Relaxed structures: Sc2H2ClBr3

In Sc2H2ClBr3, every Cl atom was replaced by F or I. Each began in the structure of Sc2H2ClBr3, and the atoms and the lattice relaxed within its symmetry.

Sc2H2ClBr3 (P3m1), relaxed in rev-vdW-DF2 (Quantum ESPRESSO):
{"group": "P3m1", "cell": {"a": 3.558, "c": 13.607}, "sites": [["Br", "1a", 0, 0, 0.6283], ["Br", "1c", "2/3", "1/3", 0.1392], ["Br", "1c", "2/3", "1/3", 0.8672], ["Cl", "1a", 0, 0, 0.3693], ["H", "1a", 0, 0, 0.0032], ["H", "1c", "2/3", "1/3", 0.4939], ["Sc", "1b", "1/3", "2/3", 0.0034], ["Sc", "1b", "1/3", "2/3", 0.4916]]}

Sc2H2ClBr3 (P3m1), relaxed in BEEF-vdW (VASP):
{"group": "P3m1", "cell": {"a": 3.607, "c": 14.356}, "sites": [["Br", "1a", 0, 0, 0.6221], ["Br", "1c", "2/3", "1/3", 0.1337], ["Br", "1c", "2/3", "1/3", 0.8736], ["Cl", "1a", 0, 0, 0.3744], ["H", "1a", 0, 0, 0.0037], ["H", "1c", "2/3", "1/3", 0.4935], ["Sc", "1b", "1/3", "2/3", 0.0039], ["Sc", "1b", "1/3", "2/3", 0.4913]]}

Sc2H2ClBr3 (P3m1), relaxed in LDA (SIESTA):
{"group": "P3m1", "cell": {"a": 3.483, "c": 12.995}, "sites": [["Br", "1a", 0, 0, 0.6319], ["Br", "1c", "2/3", "1/3", 0.1434], ["Br", "1c", "2/3", "1/3", 0.8635], ["Cl", "1a", 0, 0, 0.3653], ["H", "1a", 0, 0, 0.0034], ["H", "1c", "2/3", "1/3", 0.4937], ["Sc", "1b", "1/3", "2/3", 0.0037], ["Sc", "1b", "1/3", "2/3", 0.4912]]}

Sc2H2FBr3 (P3m1), relaxed in rev-vdW-DF2 (Quantum ESPRESSO):
{"group": "P3m1", "cell": {"a": 3.503, "c": 12.751}, "sites": [["Br", "1a", 0, 0, 0.6147], ["Br", "1c", "2/3", "1/3", 0.1639], ["Br", "1c", "2/3", "1/3", 0.8715], ["F", "1a", 0, 0, 0.3783], ["H", "1a", 0, 0, 0.0177], ["H", "1c", "2/3", "1/3", 0.4687], ["Sc", "1b", "1/3", "2/3", 0.0174], ["Sc", "1b", "1/3", "2/3", 0.464]]}

Sc2H2FBr3 (P3m1), relaxed in r2SCAN+D3(BJ) (VASP):
{"group": "P3m1", "cell": {"a": 3.503, "c": 12.651}, "sites": [["Br", "1a", 0, 0, 0.6141], ["Br", "1c", "2/3", "1/3", 0.1659], ["Br", "1c", "2/3", "1/3", 0.872], ["F", "1a", 0, 0, 0.3774], ["H", "1a", 0, 0, 0.019], ["H", "1c", "2/3", "1/3", 0.4665], ["Sc", "1b", "1/3", "2/3", 0.0185], ["Sc", "1b", "1/3", "2/3", 0.4628]]}

Sc2H2FBr3 (P3m1), relaxed in BEEF-vdW (VASP):
{"group": "P3m1", "cell": {"a": 3.546, "c": 13.489}, "sites": [["Br", "1a", 0, 0, 0.6091], ["Br", "1c", "2/3", "1/3", 0.1569], ["Br", "1c", "2/3", "1/3", 0.8781], ["F", "1a", 0, 0, 0.3824], ["H", "1a", 0, 0, 0.0175], ["H", "1c", "2/3", "1/3", 0.4693], ["Sc", "1b", "1/3", "2/3", 0.0173], ["Sc", "1b", "1/3", "2/3", 0.4655]]}

Sc2H2FBr3 (P3m1), relaxed in LDA (SIESTA):
{"group": "P3m1", "cell": {"a": 3.433, "c": 12.159}, "sites": [["Br", "1a", 0, 0, 0.6173], ["Br", "1c", "2/3", "1/3", 0.1692], ["Br", "1c", "2/3", "1/3", 0.8679], ["F", "1a", 0, 0, 0.3746], ["H", "1a", 0, 0, 0.0187], ["H", "1c", "2/3", "1/3", 0.468], ["Sc", "1b", "1/3", "2/3", 0.0184], ["Sc", "1b", "1/3", "2/3", 0.4621]]}

Sc2H2IBr3 (P3m1), relaxed in rev-vdW-DF2 (Quantum ESPRESSO):
{"group": "P3m1", "cell": {"a": 3.644, "c": 14.161}, "sites": [["Br", "1a", 0, 0, 0.6381], ["Br", "1c", "2/3", "1/3", 0.1237], ["Br", "1c", "2/3", "1/3", 0.8655], ["H", "1a", 0, 0, 0.9946], ["H", "1c", "2/3", "1/3", 0.5061], ["I", "1a", 0, 0, 0.3639], ["Sc", "1b", "1/3", "2/3", 0.51], ["Sc", "1b", "1/3", "2/3", 0.9942]]}

Sc2H2IBr3 (P3m1), relaxed in BEEF-vdW (VASP):
{"group": "P3m1", "cell": {"a": 3.697, "c": 14.996}, "sites": [["Br", "1a", 0, 0, 0.6321], ["Br", "1c", "2/3", "1/3", 0.1174], ["Br", "1c", "2/3", "1/3", 0.8712], ["H", "1a", 0, 0, 0.9942], ["H", "1c", "2/3", "1/3", 0.5064], ["I", "1a", 0, 0, 0.3709], ["Sc", "1b", "1/3", "2/3", 0.5099], ["Sc", "1b", "1/3", "2/3", 0.994]]}

Sc2H2IBr3 (P3m1), relaxed in LDA (SIESTA):
{"group": "P3m1", "cell": {"a": 3.568, "c": 13.557}, "sites": [["Br", "1a", 0, 0, 0.6426], ["Br", "1c", "2/3", "1/3", 0.1261], ["Br", "1c", "2/3", "1/3", 0.8612], ["H", "1a", 0, 0, 0.9937], ["H", "1c", "2/3", "1/3", 0.507], ["I", "1a", 0, 0, 0.3608], ["Sc", "1b", "1/3", "2/3", 0.5112], ["Sc", "1b", "1/3", "2/3", 0.9934]]}
